Relaxed structures: FeCoPt2

One point defect at a time was put into FeCoPt2: Co vacancy; Pt-on-Co antisite; Pt vacancy (next to 4 Co, 3 Fe and 5 Pt). The perfect cell has 36 atoms. Its lattice was held, and the atoms relaxed.

FeCoPt2 (Cm), spin-polarized, relaxed in r2SCAN:
{"group": "Cm", "cell": {"a": 9.135, "b": 2.758, "c": 4.527, "beta": 107.53}, "sites": [["Co", "2a", 0.2222, 0.5, 0.2754], ["Fe", "2a", 0.008, 0, 0.9903], ["Pt", "2a", 0.2542, 0, 0.7964], ["Pt", "2a", 0.4781, 0, 0.4687]]}

A neutral Co vacancy in FeCoPt2 (Cm), 36-atom cell, spin-polarized, relaxed in PBEsol:
35
Lattice="0 8.0389 0 5.4439 -4.0194 -4.4324 -7.8316 0 -4.4782" pbc="T T T"
Fe -2.37 4.019 -8.887
Pt -2.787 0 -6.617
Pt -2.743 2.696 -6.571
Pt 1.645 4.019 -6.564
Pt -2.743 5.343 -6.571
Co -0.747 -1.285 -5.64
Co -5.193 0 -5.641
Co -0.747 1.285 -5.64
Co -5.202 2.674 -5.639
Co -5.202 5.365 -5.639
Fe 1.008 -2.673 -4.472
Fe -3.405 -1.326 -4.468
Fe -3.405 1.326 -4.468
Fe -7.824 2.675 -4.481
Fe 1.008 2.673 -4.472
Fe -3.415 4.019 -4.471
Fe -7.824 5.364 -4.481
Fe 1.045 0 -4.441
Pt 3.037 -1.347 -3.46
Pt -1.395 0 -3.471
Pt -5.815 1.339 -3.479
Pt 3.037 1.347 -3.46
Pt -1.388 2.686 -3.534
Pt -5.825 4.019 -3.493
Pt 3.042 4.019 -3.468
Pt -1.388 5.353 -3.534
Pt -5.815 6.7 -3.479
Pt -3.795 2.675 -2.172
Pt 0.615 4.019 -2.171
Pt -3.795 5.364 -2.172
Pt 0.631 1.341 -2.142
Pt 0.631 6.698 -2.142
Co -1.776 1.37 -1.208
Co -1.791 4.019 -1.208
Co -1.776 6.669 -1.208

A neutral Co vacancy in FeCoPt2 (Cm), 36-atom cell, spin-polarized, relaxed in r2SCAN (doubtful: this method may have relaxed the cell to another structure than the given one):
35
Lattice="0 8.2738 0 5.784 -4.1369 -4.5126 -7.9107 0 -4.0553" pbc="T T T"
Fe -2.183 4.137 -8.488
Pt 1.986 -1.376 -6.42
Pt 1.986 1.376 -6.42
Pt -2.606 0 -6.276
Pt 1.992 4.137 -6.321
Pt -2.527 2.776 -6.213
Pt -2.527 5.498 -6.213
Co -0.483 -1.318 -5.509
Co -0.483 1.318 -5.509
Co -5.045 0 -5.334
Co -5.048 2.75 -5.34
Co -5.048 5.524 -5.34
Fe 5.704 -1.392 -4.453
Fe 5.704 1.392 -4.453
Fe 1.145 0 -4.298
Fe 1.111 2.739 -4.342
Fe 1.111 5.535 -4.342
Fe -3.426 4.137 -4.169
Fe -3.438 1.368 -4.148
Fe -3.438 6.905 -4.148
Pt 3.209 -1.389 -3.552
Pt 3.209 1.389 -3.552
Pt 3.233 4.137 -3.571
Pt -1.334 2.762 -3.452
Pt -1.334 5.512 -3.452
Pt -1.358 0 -3.381
Pt -5.929 4.137 -3.266
Pt -5.89 1.374 -3.212
Pt -5.89 6.9 -3.212
Pt 0.768 1.381 -2.051
Pt 0.763 4.137 -2.092
Pt 0.768 6.893 -2.051
Co -1.672 1.42 -1.16
Co -1.688 4.137 -1.161
Co -1.672 6.853 -1.16

A neutral Pt-on-Co antisite in FeCoPt2 (Cm), 36-atom cell, spin-polarized, relaxed in PBEsol:
36
Lattice="0 8.0389 0 5.4439 -4.0194 -4.4324 -7.8316 0 -4.4782" pbc="T T T"
Pt -2.826 -2.66 -6.664
Pt -2.826 2.66 -6.664
Pt 1.639 -1.34 -6.593
Pt -2.772 0 -6.613
Pt 1.639 1.34 -6.593
Co -5.167 0 -5.658
Co -5.186 2.69 -5.65
Co -5.186 5.349 -5.65
Co -0.78 -1.313 -5.632
Co -0.78 1.313 -5.632
Pt -0.782 4.019 -5.618
Fe -3.384 -1.34 -4.474
Fe 1.015 0 -4.457
Fe -3.384 1.34 -4.474
Fe -3.373 4.019 -4.485
Fe 1.045 -2.643 -4.439
Fe 1.045 2.643 -4.439
Pt 3.024 -1.332 -3.47
Pt -1.381 0 -3.469
Pt 3.024 1.332 -3.47
Pt -5.811 1.352 -3.54
Pt -5.811 4.019 -3.499
Pt 3.01 4.019 -3.487
Pt -5.811 6.687 -3.54
Pt -1.399 2.657 -3.407
Pt -1.399 5.382 -3.407
Pt -3.738 0 -2.176
Pt 0.65 1.336 -2.129
Pt 0.641 4.019 -2.135
Pt 0.65 6.703 -2.129
Co -1.77 1.363 -1.183
Co -1.793 4.019 -1.178
Co -1.77 6.676 -1.183
Fe -0.003 0 -0.009
Fe 0.006 2.691 -0.012
Fe 0.006 5.348 -0.012

A neutral Pt-on-Co antisite in FeCoPt2 (Cm), 36-atom cell, spin-polarized, relaxed in r2SCAN (doubtful: this method may have relaxed the cell to another structure than the given one):
36
Lattice="0 8.2738 0 5.784 -4.1369 -4.5126 -7.9107 0 -4.0553" pbc="T T T"
Pt 1.972 -1.378 -6.411
Pt 1.972 1.378 -6.411
Pt 2.036 4.137 -6.41
Pt -2.656 -2.733 -6.335
Pt -2.57 0 -6.266
Pt -2.656 2.733 -6.335
Co -0.506 -1.393 -5.491
Co -0.506 1.393 -5.491
Pt -0.532 4.137 -5.483
Co -5.006 0 -5.346
Co -5.026 2.769 -5.337
Co -5.026 5.505 -5.337
Fe 5.706 -1.37 -4.479
Fe 5.706 1.37 -4.479
Fe 5.7 4.137 -4.48
Fe 1.096 0 -4.325
Fe 1.163 2.712 -4.285
Fe 1.163 5.562 -4.285
Fe -3.407 1.381 -4.162
Fe -3.386 4.137 -4.174
Fe -3.407 6.893 -4.162
Pt 3.204 -1.364 -3.559
Pt 3.204 1.364 -3.559
Pt 3.189 4.137 -3.575
Pt -1.341 0 -3.373
Pt -5.896 1.395 -3.3
Pt -1.349 2.732 -3.305
Pt -1.349 5.541 -3.305
Pt -5.896 6.879 -3.3
Pt -5.904 4.137 -3.246
Pt 0.795 1.373 -2.033
Pt 0.791 4.137 -2.038
Pt 0.795 6.901 -2.033
Co -1.683 1.402 -1.116
Co -1.7 4.137 -1.117
Co -1.683 6.872 -1.116

A neutral Pt vacancy (next to 4 Co, 3 Fe and 5 Pt) in FeCoPt2 (Cm), 36-atom cell, spin-polarized, relaxed in PBEsol:
35
Lattice="0 8.0389 0 5.4439 -4.0194 -4.4324 -7.8316 0 -4.4782" pbc="T T T"
Pt 1.667 -1.342 -6.575
Pt -2.78 0 -6.581
Pt 1.667 1.342 -6.575
Pt -2.772 2.677 -6.6
Pt -2.772 5.362 -6.6
Co -5.213 0 -5.657
Co -5.187 2.652 -5.655
Co -5.187 5.387 -5.655
Co -0.773 -1.303 -5.633
Co -0.773 1.303 -5.633
Co -0.747 4.019 -5.632
Fe -7.821 2.676 -4.486
Fe -3.403 4.019 -4.466
Fe -7.821 5.363 -4.486
Fe -3.353 -1.315 -4.434
Fe 0.944 0 -4.423
Fe -3.353 1.315 -4.434
Fe 1.005 2.678 -4.45
Fe 1.005 5.361 -4.45
Pt 3.026 -1.341 -3.482
Pt -5.805 1.34 -3.486
Pt 3.026 1.341 -3.482
Pt -1.394 2.627 -3.492
Pt -5.814 4.019 -3.497
Pt 3.031 4.019 -3.472
Pt -1.394 5.412 -3.492
Pt -5.805 6.699 -3.486
Pt 0.594 -1.327 -2.178
Pt -3.732 0 -2.185
Pt 0.594 1.327 -2.178
Pt 0.63 4.019 -2.149
Co -1.778 1.333 -1.212
Co -1.76 4.019 -1.199
Co -1.778 6.706 -1.212
Fe 0.02 0 -0.02

A neutral Pt vacancy (next to 4 Co, 3 Fe and 5 Pt) in FeCoPt2 (Cm), 36-atom cell, spin-polarized, relaxed in r2SCAN (doubtful: this method may have relaxed the cell to another structure than the given one):
35
Lattice="0 8.2738 0 5.784 -4.1369 -4.5126 -7.9107 0 -4.0553" pbc="T T T"
Pt 1.975 -1.376 -6.394
Pt 1.975 1.376 -6.394
Pt 1.987 4.137 -6.426
Pt -2.579 2.752 -6.272
Pt -2.579 5.522 -6.272
Pt -2.586 0 -6.236
Co -0.513 -1.363 -5.508
Co -0.513 1.363 -5.508
Co -0.5 4.137 -5.488
Co -5.029 0 -5.339
Co -4.998 2.717 -5.334
Co -4.998 5.557 -5.334
Fe 5.689 -1.375 -4.483
Fe 5.689 1.375 -4.483
Fe 5.69 4.137 -4.489
Fe 1.062 0 -4.261
Fe 1.101 2.754 -4.306
Fe 1.101 5.52 -4.306
Fe -3.393 4.137 -4.154
Fe -3.349 1.352 -4.121
Fe -3.349 6.921 -4.121
Pt 3.2 -1.381 -3.572
Pt 3.2 1.381 -3.572
Pt 3.203 4.137 -3.563
Pt -1.335 2.707 -3.378
Pt -1.335 5.566 -3.378
Pt -5.913 1.38 -3.253
Pt -5.914 4.137 -3.275
Pt -5.913 6.894 -3.253
Pt 0.765 1.371 -2.055
Pt 0.765 6.902 -2.055
Pt 0.801 4.137 -2.032
Co -1.703 1.355 -1.183
Co -1.703 6.918 -1.183
Co -1.691 4.137 -1.147
